Relaxed structures: Ba2Zn4Ga3Ge

In Ba2Zn4Ga3Ge, one Ga atom in 9 (5-fold site) was replaced by Al, Cd or Hg. All runs used one cell of 30 atoms, in which the atoms and the lattice relaxed.

Ba2Zn4Ga3Ge (C222), relaxed in r2SCAN:
{"group": "C222", "cell": {"a": 6.315, "b": 6.333, "c": 10.948}, "sites": [["Ba", "4k", 0.25, 0.25, 0.2501], ["Ga", "2c", 0, 0.5, 0.5], ["Ga", "4k", 0.25, 0.25, 0.8747], ["Ge", "2d", 0, 0, 0.5], ["Zn", "2a", 0, 0, 0], ["Zn", "2b", 0, 0.5, 0], ["Zn", "4k", 0.25, 0.25, 0.6309]]}

Ba2Zn4Ga3Ge (C222), relaxed in PBEsol:
{"group": "C222", "cell": {"a": 6.241, "b": 6.268, "c": 10.821}, "sites": [["Ba", "4k", 0.25, 0.25, 0.2501], ["Ga", "2c", 0, 0.5, 0.5], ["Ga", "4k", 0.25, 0.25, 0.8735], ["Ge", "2d", 0, 0, 0.5], ["Zn", "2a", 0, 0, 0], ["Zn", "2b", 0, 0.5, 0], ["Zn", "4k", 0.25, 0.25, 0.6321]]}

Ba2Zn4Ga3Ge (C222), relaxed in r2SCAN+rVV10:
{"group": "C222", "cell": {"a": 6.269, "b": 6.299, "c": 10.895}, "sites": [["Ba", "4k", 0.25, 0.25, 0.25], ["Ga", "2c", 0, 0.5, 0.5], ["Ga", "4k", 0.25, 0.25, 0.8744], ["Ge", "2d", 0, 0, 0.5], ["Zn", "2a", 0, 0, 0], ["Zn", "2b", 0, 0.5, 0], ["Zn", "4k", 0.25, 0.25, 0.6314]]}

Ba2Zn4Ga3Ge (C222), relaxed in HSE06:
{"group": "C222", "cell": {"a": 6.336, "b": 6.374, "c": 11.089}, "sites": [["Ba", "4k", 0.25, 0.25, 0.2506], ["Ga", "2c", 0, 0.5, 0.5], ["Ga", "4k", 0.25, 0.25, 0.8731], ["Ge", "2d", 0, 0, 0.5], ["Zn", "2a", 0, 0, 0], ["Zn", "2b", 0, 0.5, 0], ["Zn", "4k", 0.25, 0.25, 0.6322]]}

Al substituting for Ga (5-fold site) in Ba2Zn4Ga3Ge (C222), 1 in 9, relaxed in r2SCAN:
30
Lattice="4.4739 4.471 0 -8.9631 4.4863 0 0 0 10.9546" pbc="T T T"
Zn -2.311 2.229 0.008
Zn 0.008 4.547 0.008
Zn -6.657 6.734 0.008
Zn -4.503 8.887 0.008
Ga -6.727 4.485 1.368
Ga -2.241 4.477 1.368
Ga 2.234 4.474 1.391
Ba -0.003 2.238 2.709
Ba -4.485 2.25 2.759
Ba -4.483 6.712 2.759
Zn -6.731 4.488 4.042
Zn -2.238 4.475 4.042
Zn 2.234 4.474 4.05
Ge 0 0.022 5.477
Ga -2.214 2.241 5.478
Ga 2.209 2.235 5.478
Ge -4.484 4.481 5.468
Ge -0.005 4.454 5.477
Ga -2.247 6.717 5.468
Zn -4.476 2.241 6.887
Zn -0.003 2.238 6.95
Zn -4.492 6.721 6.887
Ba -6.716 4.475 8.203
Ba -2.252 4.488 8.203
Ba 2.234 4.474 8.204
Ga -4.493 2.254 9.549
Ga -4.476 6.709 9.549
Al -0.003 2.238 9.666
Zn -4.484 4.481 10.95
Zn -2.247 6.717 10.951

Al substituting for Ga (5-fold site) in Ba2Zn4Ga3Ge (C222), 1 in 9, relaxed in PBEsol:
30
Lattice="4.4212 4.4178 0 -8.8681 4.4434 0 0 0 10.8298" pbc="T T T"
Zn -2.29 2.21 0.009
Zn 0 4.499 0.01
Zn -6.587 6.659 0.009
Zn -4.455 8.789 0.01
Ga -6.658 4.442 1.367
Ga -2.218 4.428 1.367
Ga 2.206 4.422 1.384
Ba -4.438 2.229 2.729
Ba -0.004 2.213 2.676
Ba -4.439 6.641 2.729
Zn -6.661 4.445 3.982
Zn -2.215 4.425 3.982
Zn 2.206 4.422 3.987
Ge -0.003 0.02 5.415
Ga -2.195 2.215 5.417
Ga 2.186 2.212 5.417
Ge -4.438 4.435 5.404
Ge -0.006 4.407 5.415
Ga -2.228 6.644 5.406
Zn -4.429 2.22 6.821
Zn -4.447 6.65 6.821
Zn -0.004 2.213 6.882
Ba -6.648 4.432 8.109
Ba -2.229 4.438 8.109
Ba 2.206 4.422 8.115
Ga -4.448 2.234 9.424
Ga -4.429 6.635 9.424
Al -0.004 2.213 9.542
Zn -4.438 4.435 10.826
Zn -2.228 6.644 10.827

Al substituting for Ga (5-fold site) in Ba2Zn4Ga3Ge (C222), 1 in 9, relaxed in r2SCAN+rVV10:
30
Lattice="4.4433 4.4418 0 -8.91 4.4653 0 0 0 10.902" pbc="T T T"
Zn -2.306 2.216 0.009
Zn 0.007 4.528 0.011
Zn -6.612 6.699 0.009
Zn -4.482 8.829 0.011
Ga 2.218 4.446 1.389
Ga -6.689 4.461 1.363
Ga -2.229 4.454 1.363
Ba -4.459 2.241 2.748
Ba -0.004 2.225 2.695
Ba -4.459 6.674 2.748
Zn -2.224 4.449 4.016
Zn 2.218 4.446 4.025
Zn -6.693 4.466 4.016
Ge -4.459 4.457 5.44
Ga -2.237 6.678 5.44
Ge -0.001 0.021 5.451
Ga -2.202 2.229 5.452
Ga 2.194 2.22 5.452
Ge -0.007 4.428 5.451
Zn -4.45 2.231 6.858
Zn -0.004 2.225 6.922
Zn -4.468 6.683 6.858
Ba 2.218 4.446 8.164
Ba -6.678 4.453 8.164
Ba -2.24 4.462 8.164
Ga -4.468 2.246 9.496
Ga -4.45 6.669 9.496
Al -0.004 2.225 9.624
Zn -4.459 4.457 10.897
Zn -2.237 6.678 10.897

Al substituting for Ga (5-fold site) in Ba2Zn4Ga3Ge (C222), 1 in 9, relaxed in HSE06:
30
Lattice="4.4848 4.4832 0 -9.0073 4.521 0 0 0 11.0999" pbc="T T T"
Zn -2.312 2.249 0.007
Zn -0.006 4.554 0.007
Zn -6.708 6.768 0.007
Zn -4.53 8.946 0.007
Ga -6.762 4.515 1.407
Ga -2.258 4.501 1.407
Ga 2.236 4.49 1.419
Ba -0.006 2.248 2.753
Ba -4.506 2.266 2.799
Ba -4.514 6.751 2.799
Zn -6.765 4.518 4.081
Zn -2.255 4.499 4.081
Zn 2.236 4.49 4.083
Ge -0.002 0.019 5.55
Ge -4.51 4.508 5.542
Ge -0.011 4.476 5.55
Ga -2.268 6.75 5.541
Ga 2.217 2.244 5.55
Ga -2.229 2.252 5.55
Zn -4.499 2.258 6.997
Zn -4.521 6.758 6.997
Zn -0.006 2.248 7.053
Ba -6.752 4.507 8.307
Ba -2.268 4.51 8.307
Ba 2.236 4.49 8.313
Ga -4.512 2.268 9.663
Ga -4.508 6.749 9.663
Al -0.006 2.248 9.761
Zn -4.51 4.508 11.098
Zn -2.268 6.75 11.098

Cd substituting for Ga (5-fold site) in Ba2Zn4Ga3Ge (C222), 1 in 9, relaxed in r2SCAN:
30
Lattice="4.512 4.5066 0 -9.0328 4.5153 0 0 0 10.8963" pbc="T T T"
Zn -2.546 2.297 0.071
Zn -0.037 4.803 0.077
Zn -6.49 6.728 0.071
Zn -4.487 8.728 0.077
Ga 2.255 4.508 1.316
Ga -6.773 4.5 1.368
Ga -2.263 4.525 1.368
Ba -0.001 2.255 2.637
Ba -4.549 2.31 2.809
Ba -4.486 6.715 2.809
Zn 2.255 4.508 3.976
Zn -6.818 4.547 4.051
Zn -2.218 4.477 4.051
Ga -2.233 2.207 5.435
Ga 2.23 2.303 5.435
Ge -4.518 4.512 5.442
Ge 0.051 4.499 5.427
Ge 4.458 4.517 5.427
Ga -2.262 6.766 5.439
Zn -4.511 2.264 6.819
Zn -0.001 2.255 6.817
Zn -4.525 6.761 6.819
Ba -6.787 4.519 8.122
Ba -2.249 4.505 8.122
Ba 2.255 4.508 8.197
Ga -4.589 2.329 9.414
Ga -4.447 6.696 9.414
Cd -0.001 2.255 9.793
Zn -4.518 4.512 10.87
Zn -2.262 6.766 10.873

Cd substituting for Ga (5-fold site) in Ba2Zn4Ga3Ge (C222), 1 in 9, relaxed in PBEsol:
30
Lattice="4.4544 4.4489 0 -8.9405 4.4807 0 0 0 10.7622" pbc="T T T"
Zn -2.505 2.288 0.065
Zn -0.057 4.733 0.068
Zn -6.446 6.652 0.065
Zn -4.44 8.656 0.068
Ga 2.222 4.454 1.295
Ga -6.693 4.448 1.378
Ga -2.258 4.492 1.378
Ba -0.005 2.23 2.585
Ba -4.496 2.284 2.778
Ba -4.455 6.657 2.778
Zn 2.222 4.454 3.905
Zn -2.205 4.433 3.991
Zn -6.747 4.507 3.991
Ge -0.052 0.033 5.362
Ga -2.189 2.186 5.37
Ga 2.178 2.274 5.37
Ge 0.041 4.427 5.362
Ge -4.476 4.47 5.37
Ga -2.248 6.695 5.372
Zn -4.455 2.237 6.732
Zn -4.496 6.703 6.732
Zn -0.005 2.23 6.802
Ba -6.716 4.478 8.017
Ba -2.235 4.462 8.017
Ba 2.222 4.454 8.109
Ga -4.546 2.315 9.287
Ga -4.405 6.625 9.287
Cd -0.005 2.23 9.649
Zn -4.476 4.47 10.743
Zn -2.248 6.695 10.745

Cd substituting for Ga (5-fold site) in Ba2Zn4Ga3Ge (C222), 1 in 9, relaxed in r2SCAN+rVV10:
30
Lattice="4.477 4.4728 0 -8.983 4.5017 0 0 0 10.8328" pbc="T T T"
Zn -2.532 2.292 0.069
Zn -0.05 4.772 0.071
Zn -6.461 6.692 0.069
Zn -4.466 8.685 0.071
Ga 2.234 4.478 1.301
Ga -6.732 4.477 1.368
Ga -2.26 4.507 1.368
Ba -0.005 2.241 2.614
Ba -4.523 2.301 2.793
Ba -4.469 6.683 2.793
Zn 2.234 4.478 3.941
Zn -6.781 4.529 4.023
Zn -2.212 4.455 4.023
Ga -2.215 2.194 5.402
Ga 2.206 2.289 5.402
Ge -4.496 4.492 5.41
Ge 0.045 4.467 5.397
Ge 4.423 4.488 5.397
Ga -2.258 6.728 5.406
Zn -0.005 2.241 6.801
Zn -4.484 2.254 6.781
Zn -4.509 6.73 6.781
Ba -6.751 4.504 8.076
Ba -2.241 4.48 8.076
Ba 2.234 4.478 8.162
Ga -4.568 2.324 9.354
Ga -4.425 6.66 9.354
Cd -0.005 2.241 9.735
Zn -4.496 4.492 10.81
Zn -2.258 6.728 10.814

Cd substituting for Ga (5-fold site) in Ba2Zn4Ga3Ge (C222), 1 in 9, relaxed in HSE06:
30
Lattice="4.529 4.5251 0 -9.0897 4.5568 0 0 0 11.034" pbc="T T T"
Zn -2.564 2.325 0.072
Zn -0.058 4.834 0.076
Zn -6.537 6.768 0.072
Zn -4.513 8.784 0.076
Ga 2.259 4.53 1.33
Ga -6.817 4.534 1.411
Ga -2.284 4.559 1.411
Ba -0.005 2.268 2.674
Ba -4.576 2.335 2.858
Ba -4.524 6.758 2.858
Zn 2.259 4.53 4.001
Zn -2.235 4.503 4.091
Zn -6.866 4.589 4.091
Ga -2.236 2.215 5.507
Ga 2.225 2.321 5.507
Ge -4.55 4.546 5.506
Ge 0.05 4.519 5.498
Ge 4.468 4.542 5.498
Ga -2.286 6.809 5.504
Zn -4.533 2.283 6.912
Zn -0.005 2.268 6.94
Zn -4.567 6.809 6.912
Ba -6.821 4.547 8.209
Ba -2.28 4.546 8.209
Ba 2.259 4.53 8.294
Ga -4.615 2.348 9.515
Ga -4.485 6.744 9.515
Cd -0.005 2.268 9.908
Zn -4.55 4.546 11.012
Zn -2.286 6.809 11.012

Hg substituting for Ga (5-fold site) in Ba2Zn4Ga3Ge (C222), 1 in 9, relaxed in r2SCAN:
30
Lattice="4.5062 4.5046 0 -9.0192 4.5114 0 0 0 10.9088" pbc="T T T"
Zn -2.521 2.288 0.074
Zn -0.029 4.784 0.08
Zn -6.5 6.731 0.074
Zn -4.486 8.739 0.08
Ga 2.252 4.506 1.335
Ga -6.764 4.497 1.369
Ga -2.258 4.521 1.369
Ba -0.001 2.253 2.644
Ba -4.543 2.31 2.801
Ba -4.479 6.708 2.801
Zn 2.252 4.506 3.983
Zn -6.807 4.541 4.054
Zn -2.215 4.478 4.054
Ga -2.258 2.207 5.44
Ga 2.256 2.299 5.44
Ge 0.052 4.522 5.434
Ge 4.452 4.49 5.434
Ga -2.258 6.761 5.448
Ge -4.511 4.509 5.454
Zn -4.513 2.271 6.845
Zn -0.001 2.253 6.762
Zn -4.509 6.747 6.845
Ba -6.788 4.526 8.145
Ba -2.233 4.492 8.145
Ba 2.252 4.506 8.211
Ga -4.58 2.328 9.436
Ga -4.441 6.69 9.436
Hg -0.001 2.253 9.761
Zn -4.511 4.509 10.884
Zn -2.258 6.761 10.887

Hg substituting for Ga (5-fold site) in Ba2Zn4Ga3Ge (C222), 1 in 9, relaxed in PBEsol:
30
Lattice="4.4475 4.446 0 -8.9258 4.4768 0 0 0 10.7759" pbc="T T T"
Zn -2.479 2.277 0.065
Zn -0.048 4.711 0.069
Zn -6.457 6.656 0.065
Zn -4.441 8.668 0.069
Ga 2.219 4.451 1.314
Ga -6.684 4.446 1.377
Ga -2.252 4.487 1.377
Ba -0.005 2.228 2.59
Ba -4.487 2.282 2.771
Ba -4.449 6.652 2.771
Zn 2.219 4.451 3.916
Zn -2.202 4.433 3.992
Zn -6.734 4.5 3.992
Ga -2.203 2.189 5.375
Ga 2.193 2.268 5.375
Ge 0.039 4.44 5.37
Ge -4.468 4.467 5.38
Ge 4.398 4.463 5.37
Ga -2.244 6.69 5.38
Zn -4.454 2.242 6.755
Zn -0.005 2.228 6.776
Zn -4.482 6.691 6.755
Ba -6.714 4.482 8.04
Ba -2.222 4.451 8.04
Ba 2.219 4.451 8.121
Ga -4.537 2.313 9.31
Ga -4.4 6.621 9.31
Hg -0.005 2.228 9.618
Zn -4.468 4.467 10.758
Zn -2.244 6.69 10.76

Hg substituting for Ga (5-fold site) in Ba2Zn4Ga3Ge (C222), 1 in 9, relaxed in r2SCAN+rVV10:
30
Lattice="4.4701 4.4692 0 -8.9676 4.4967 0 0 0 10.8471" pbc="T T T"
Zn -2.508 2.281 0.071
Zn -0.041 4.751 0.073
Zn -6.469 6.694 0.071
Zn -4.466 8.693 0.073
Ga 2.23 4.474 1.32
Ga -6.723 4.475 1.368
Ga -2.254 4.5 1.368
Ba -0.005 2.239 2.622
Ba -4.515 2.3 2.785
Ba -4.461 6.675 2.785
Zn 2.23 4.474 3.95
Zn -6.769 4.521 4.026
Zn -2.207 4.454 4.026
Ga -2.238 2.195 5.408
Ga 2.229 2.283 5.408
Ge -4.488 4.488 5.422
Ge 0.045 4.486 5.405
Ge 4.416 4.462 5.405
Ga -2.253 6.722 5.416
Zn -0.005 2.239 6.754
Zn -4.486 2.26 6.807
Zn -4.491 6.715 6.807
Ba -6.752 4.51 8.1
Ba -2.225 4.465 8.1
Ba 2.23 4.474 8.176
Ga -4.558 2.323 9.377
Ga -4.418 6.652 9.377
Hg -0.005 2.239 9.708
Zn -4.488 4.488 10.824
Zn -2.253 6.722 10.829

Hg substituting for Ga (5-fold site) in Ba2Zn4Ga3Ge (C222), 1 in 9, relaxed in HSE06:
30
Lattice="4.5189 4.5207 0 -9.0691 4.5521 0 0 0 11.0546" pbc="T T T"
Zn -2.528 2.31 0.072
Zn -0.046 4.803 0.075
Zn -6.552 6.773 0.072
Zn -4.515 8.801 0.075
Ga -6.804 4.534 1.409
Ga -2.276 4.55 1.409
Ga 2.254 4.526 1.357
Ba -0.005 2.266 2.686
Ba -4.565 2.333 2.849
Ba -4.514 6.751 2.849
Zn 2.254 4.526 4.017
Zn -2.231 4.503 4.093
Zn -6.849 4.58 4.093
Ga -2.259 2.219 5.516
Ga 2.249 2.312 5.516
Ge -4.54 4.542 5.521
Ge 0.047 4.539 5.51
Ge 4.461 4.513 5.51
Ga -2.28 6.802 5.516
Zn -4.533 2.291 6.945
Zn -0.005 2.266 6.9
Zn -4.546 6.792 6.945
Ba -2.263 4.532 8.242
Ba -6.816 4.551 8.242
Ba 2.254 4.526 8.31
Ga -4.601 2.345 9.547
Ga -4.478 6.738 9.547
Hg -0.005 2.266 9.875
Zn -4.54 4.542 11.033
Zn -2.28 6.802 11.034
